Relaxed structures: Li2PtF6

Films of Li2PtF6 with (001) faces were cut to different thicknesses. Each has the bulk's composition, and bare surfaces. The in-plane lattice was held at the bulk's, and all atoms relaxed.

Li2PtF6 (P42/mnm), relaxed in LDA (SIESTA):
{"group": "P4_2/mnm", "cell": {"a": 4.515, "c": 9.037}, "sites": [["F", "4g", 0.198, 0.198, 0.5], ["F", "8j", 0.195, 0.195, 0.1639], ["Li", "4e", 0, 0, 0.3355], ["Pt", "2a", 0, 0, 0]]}

The (001) surface of Li2PtF6 (P42/mnm), 4.6 Å film, relaxed in PBEsol (VASP):
9
Lattice="4.6359 0 0 0 4.6359 0 0 0 15.9985" pbc="T T F"
F 3.259 1.377 6.565
F 1.377 3.259 6.565
Li 0 0 6.66
F 0.946 0.946 7.999
Pt 2.318 2.318 7.999
F 3.689 3.689 7.999
Li 0 0 9.338
F 3.259 1.377 9.434
F 1.377 3.259 9.434

The (001) surface of Li2PtF6 (P42/mnm), 4.6 Å film, relaxed in LDA (SIESTA):
9
Lattice="4.5149 0 0 0 4.5149 0 0 0 15.9985" pbc="T T F"
Li 0 0 6.629
F 3.169 1.346 6.554
F 1.346 3.169 6.554
F 0.9 0.9 7.999
Pt 2.257 2.257 7.999
F 3.614 3.614 7.999
Li 0 0 9.37
F 3.169 1.346 9.445
F 1.346 3.169 9.445

The (001) surface of Li2PtF6 (P42/mnm), 9.2 Å film, relaxed in PBEsol (VASP):
18
Lattice="4.6359 0 0 0 4.6359 0 0 0 20.5818" pbc="T T F"
F 3.252 1.384 6.528
F 1.384 3.252 6.528
Li 0 0 6.689
F 0.944 0.944 8.006
Pt 2.318 2.318 7.965
F 3.692 3.692 8.006
Li 0 0 9.547
F 3.219 1.416 9.451
F 1.416 3.219 9.451
Li 2.318 2.318 11.035
F 0.901 0.901 11.131
F 3.734 3.734 11.131
Pt 0 0 12.617
F 3.262 1.374 12.576
F 1.374 3.262 12.576
Li 2.318 2.318 13.892
F 0.934 0.934 14.054
F 3.702 3.702 14.054

The (001) surface of Li2PtF6 (P42/mnm), 9.2 Å film, relaxed in LDA (SIESTA):
18
Lattice="4.5149 0 0 0 4.5149 0 0 0 20.5818" pbc="T T F"
F 3.165 1.35 6.566
F 1.35 3.165 6.566
Li 0 0 6.692
Pt 2.257 2.257 8.012
F 0.897 0.897 8.05
F 3.617 3.617 8.05
F 3.143 1.372 9.492
F 1.372 3.143 9.492
Li 0 0 9.556
Li 2.257 2.257 11.025
F 0.885 0.885 11.089
F 3.63 3.63 11.089
F 3.155 1.36 12.531
F 1.36 3.155 12.531
Pt 0 0 12.57
Li 2.257 2.257 13.89
F 0.907 0.907 14.016
F 3.608 3.608 14.016

The (001) surface of Li2PtF6 (P42/mnm), 13.7 Å film, relaxed in PBEsol (VASP):
27
Lattice="4.6359 0 0 0 4.6359 0 0 0 25.165" pbc="T T F"
F 3.251 1.385 6.518
F 1.385 3.251 6.518
Li 0 0 6.674
F 0.944 0.944 7.993
Pt 2.318 2.318 7.956
F 3.692 3.692 7.993
F 3.218 1.418 9.443
F 1.418 3.218 9.443
Li 0 0 9.514
F 0.895 0.895 11.097
Li 2.318 2.318 11.058
F 3.741 3.741 11.097
Pt 0 0 12.583
F 3.258 1.378 12.583
F 1.378 3.258 12.583
F 0.895 0.895 14.068
Li 2.318 2.318 14.107
F 3.741 3.741 14.068
Li 0 0 15.651
F 3.218 1.418 15.722
F 1.418 3.218 15.722
F 0.944 0.944 17.172
Pt 2.318 2.318 17.209
F 3.692 3.692 17.172
Li 0 0 18.491
F 3.251 1.385 18.647
F 1.385 3.251 18.647

The (001) surface of Li2PtF6 (P42/mnm), 13.7 Å film, relaxed in LDA (SIESTA):
27
Lattice="4.5149 0 0 0 4.5149 0 0 0 25.165" pbc="T T F"
F 3.164 1.35 6.599
F 1.35 3.164 6.599
Li 0 0 6.72
Pt 2.257 2.257 8.046
F 0.898 0.898 8.08
F 3.617 3.617 8.08
F 3.142 1.373 9.527
F 1.373 3.142 9.527
Li 0 0 9.571
F 0.882 0.882 11.103
Li 2.257 2.257 11.083
F 3.633 3.633 11.103
Pt 0 0 12.583
F 3.151 1.364 12.583
F 1.364 3.151 12.583
F 0.882 0.882 14.062
Li 2.257 2.257 14.082
F 3.633 3.633 14.062
Li 0 0 15.594
F 3.142 1.373 15.638
F 1.373 3.142 15.638
F 0.898 0.898 17.085
Pt 2.257 2.257 17.119
F 3.617 3.617 17.085
Li 0 0 18.445
F 3.164 1.35 18.566
F 1.35 3.164 18.566

The (001) surface of Li2PtF6 (P42/mnm), 18.3 Å film, relaxed in PBEsol (VASP):
36
Lattice="4.6359 0 0 0 4.6359 0 0 0 29.7482" pbc="T T F"
F 3.251 1.385 6.508
F 1.385 3.251 6.508
Li 0 0 6.666
Pt 2.318 2.318 7.947
F 0.944 0.944 7.984
F 3.692 3.692 7.984
F 3.218 1.417 9.434
F 1.417 3.218 9.434
Li 0 0 9.507
Li 2.318 2.318 11.046
F 0.895 0.895 11.089
F 3.741 3.741 11.089
Pt 0 0 12.576
F 3.258 1.378 12.572
F 1.378 3.258 12.572
F 0.895 0.895 14.061
Li 2.318 2.318 14.075
F 3.741 3.741 14.061
Li 0 0 15.673
F 3.213 1.423 15.687
F 1.423 3.213 15.687
F 0.94 0.94 17.177
Pt 2.318 2.318 17.173
F 3.696 3.696 17.177
Li 0 0 18.702
F 3.213 1.423 18.659
F 1.423 3.213 18.659
Li 2.318 2.318 20.242
F 0.9 0.9 20.315
F 3.735 3.735 20.315
Pt 0 0 21.801
F 3.262 1.374 21.764
F 1.374 3.262 21.764
Li 2.318 2.318 23.083
F 0.933 0.933 23.24
F 3.703 3.703 23.24

The (001) surface of Li2PtF6 (P42/mnm), 18.3 Å film, relaxed in LDA (SIESTA):
36
Lattice="4.5149 0 0 0 4.5149 0 0 0 29.7482" pbc="T T F"
F 3.165 1.35 6.631
F 1.35 3.165 6.631
Li 0 0 6.753
F 0.898 0.898 8.112
Pt 2.257 2.257 8.078
F 3.617 3.617 8.112
Li 0 0 9.605
F 3.142 1.373 9.559
F 1.373 3.142 9.559
F 0.881 0.881 11.138
Li 2.257 2.257 11.112
F 3.633 3.633 11.138
Pt 0 0 12.618
F 3.152 1.363 12.614
F 1.363 3.152 12.614
F 0.881 0.881 14.098
Li 2.257 2.257 14.098
F 3.634 3.634 14.098
Li 0 0 15.65
F 3.138 1.377 15.651
F 1.377 3.138 15.651
F 0.894 0.894 17.134
Pt 2.257 2.257 17.13
F 3.621 3.621 17.134
Li 0 0 18.636
F 3.139 1.376 18.61
F 1.376 3.139 18.61
Li 2.257 2.257 20.144
F 0.884 0.884 20.189
F 3.631 3.631 20.189
F 3.155 1.36 21.636
F 1.36 3.155 21.636
Pt 0 0 21.671
Li 2.257 2.257 22.995
F 0.907 0.907 23.117
F 3.608 3.608 23.117
